Relaxed structures: InGa3P2As2

In InGa3P2As2, a fraction x of the In atoms was replaced by Al. Every composition used one cell of 16 atoms with 2 of these sites, and the atoms and the lattice relaxed.

InGa3P2As2 (P1), relaxed in PBEsol (VASP):
16
Lattice="-6.625 1.9979 -0.0043 -0.0003 7.9905 0.0001 1.2005 -3.9954 -6.8355" pbc="T T T"
Ga -5.368 -1.997 -6.833
Ga -5.368 1.998 -6.833
P -4.791 0 -5.659
P -4.791 3.996 -5.659
Ga -2.484 0 -5.179
Ga -2.484 3.995 -5.178
As -1.942 1.997 -3.87
As -1.942 5.993 -3.87
In -5.988 0.001 -3.418
In -5.988 3.996 -3.418
P -5.361 1.998 -2.017
P -5.361 5.994 -2.017
Ga -3.035 1.997 -1.678
Ga -3.035 5.992 -1.678
As -2.368 3.995 -0.419
As -2.368 7.99 -0.419

AlGa3P2As2 (Cm), relaxed in PBEsol (VASP):
{"group": "Cm", "cell": {"a": 13.03, "b": 3.928, "c": 6.803, "beta": 100.03}, "sites": [["Al", "2a", 0.4959, 0, 0.4983], ["As", "2a", 0.1872, 0, 0.0624], ["As", "2a", 0.1873, 0.5, 0.5626], ["Ga", "2a", 0.2538, 0.5, 0.2513], ["Ga", "2a", 0.2542, 0, 0.7516], ["Ga", "2a", 0.4962, 0.5, 0.9987], ["P", "2a", 0.4377, 0.5, 0.3119], ["P", "2a", 0.4378, 0, 0.8131]]}
